Relaxed structures: BaCaCdS3

In BaCaCdS3, every S atom was replaced by O, Se or Te. Each began in the structure of BaCaCdS3, and the atoms and the lattice relaxed within its symmetry.

BaCaCdO3 (Cmcm), unstable to distortion according to a learned potential, relaxed in PBEsol (doubtful: two programs disagree under PBEsol):
{"group": "Cmcm", "cell": {"a": 3.725, "b": 12.793, "c": 8.868}, "sites": [["Ba", "4c", 0, 0.3157, 0.75], ["Ca", "4a", 0, 0, 0], ["Cd", "4c", 0, 0.4179, 0.25], ["O", "4c", 0, 0.0435, 0.25], ["O", "8f", 0, 0.3807, 0.0262]]}

BaCaCdSe3 (Cmcm), relaxed in PBEsol:
{"group": "Cmcm", "cell": {"a": 4.308, "b": 14.169, "c": 10.888}, "sites": [["Ba", "4c", 0, 0.2465, 0.75], ["Ca", "4a", 0, 0, 0], ["Cd", "4c", 0, 0.4724, 0.25], ["Se", "4c", 0, 0.082, 0.25], ["Se", "8f", 0, 0.3613, 0.0606]]}

BaCaCdTe3 (Cmcm), relaxed in PBEsol:
{"group": "Cmcm", "cell": {"a": 4.557, "b": 14.998, "c": 11.621}, "sites": [["Ba", "4c", 0, 0.243, 0.75], ["Ca", "4a", 0, 0, 0], ["Cd", "4c", 0, 0.4699, 0.25], ["Te", "4c", 0, 0.083, 0.25], ["Te", "8f", 0, 0.3576, 0.0587]]}

BaCaCdSe3 (Cmcm), held on the lattice of BaCaCdS3, relaxed in r2SCAN:
{"group": "Cmcm", "cell": {"a": 4.216, "b": 13.941, "c": 10.644}, "sites": [["Ba", "4c", 0, 0.2491, 0.75], ["Ca", "4a", 0, 0, 0], ["Cd", "4c", 0, 0.4685, 0.25], ["Se", "4c", 0, 0.0804, 0.25], ["Se", "8f", 0, 0.3582, 0.0554]]}

BaCaCdSe3 (Cmcm), held on the lattice of BaCaCdS3, relaxed in PBEsol:
{"group": "Cmcm", "cell": {"a": 4.161, "b": 13.708, "c": 10.481}, "sites": [["Ba", "4c", 0, 0.2485, 0.75], ["Ca", "4a", 0, 0, 0], ["Cd", "4c", 0, 0.468, 0.25], ["Se", "4c", 0, 0.082, 0.25], ["Se", "8f", 0, 0.3558, 0.0536]]}
